Relaxed structures: GaAlO3

Films of GaAlO3 with (100) faces were cut to different thicknesses. Each has the bulk's composition, and bare surfaces. Indices refer to the conventional cell of the ordered crystal (C2/m). The in-plane lattice was held at the bulk's, and all atoms relaxed.

The (100) surface of GaAlO3 (C2/m), 5.9 Å film, relaxed in PBEsol (VASP):
10
Lattice="3 0 0 0 5.7183 0 0 0 17.0413" pbc="T T F"
O 1.5 1.579 6.533
O 1.5 4.104 6.533
Ga 0 2.842 6.821
Al 1.5 5.701 7.337
O 0 5.701 8.289
O 0 2.842 8.752
Al 1.5 2.842 9.705
Ga 0 5.701 10.22
O 1.5 1.245 10.509
O 1.5 4.438 10.509

The (100) surface of GaAlO3 (C2/m), 11.8 Å film, relaxed in PBEsol (VASP):
20
Lattice="3 0 0 0 5.7183 0 0 0 22.9283" pbc="T T F"
O 1.5 4.103 6.536
O 1.5 1.56 6.555
Ga 0 2.835 6.798
Al 1.5 5.686 7.387
O 0 5.672 8.353
O 0 2.855 8.715
Al 1.5 2.823 9.645
Ga 0 0.031 10.329
O 1.5 1.258 10.451
O 1.5 4.375 10.536
O 0 5.579 12.392
O 0 2.978 12.477
Ga 1.5 4.205 12.599
Al 0 1.413 13.284
O 1.5 1.381 14.213
O 1.5 4.282 14.576
Al 0 4.268 15.541
Ga 1.5 1.401 16.131
O 0 0.133 16.393
O 0 2.676 16.373

The (100) surface of GaAlO3 (C2/m), 17.7 Å film, relaxed in PBEsol (VASP):
30
Lattice="3 0 0 0 5.7183 0 0 0 28.8152" pbc="T T F"
O 1.5 4.109 6.533
O 1.5 1.564 6.557
Ga 0 2.84 6.793
Al 1.5 5.69 7.391
O 0 5.673 8.357
O 0 2.863 8.71
Al 1.5 2.826 9.635
Ga 0 0.044 10.338
O 1.5 1.26 10.437
O 1.5 4.37 10.543
O 0 5.585 12.392
O 0 2.955 12.505
Ga 1.5 4.191 12.576
Al 0 1.396 13.34
O 1.5 1.35 14.282
O 1.5 4.298 14.533
Al 0 4.252 15.475
Ga 1.5 1.457 16.239
O 0 2.693 16.311
O 0 0.063 16.423
O 1.5 1.278 18.273
O 1.5 4.388 18.378
Ga 0 5.604 18.477
Al 1.5 2.822 19.18
O 0 2.785 20.106
O 0 5.693 20.459
Al 1.5 5.676 21.424
Ga 0 2.808 22.022
O 1.5 1.539 22.282
O 1.5 4.084 22.259
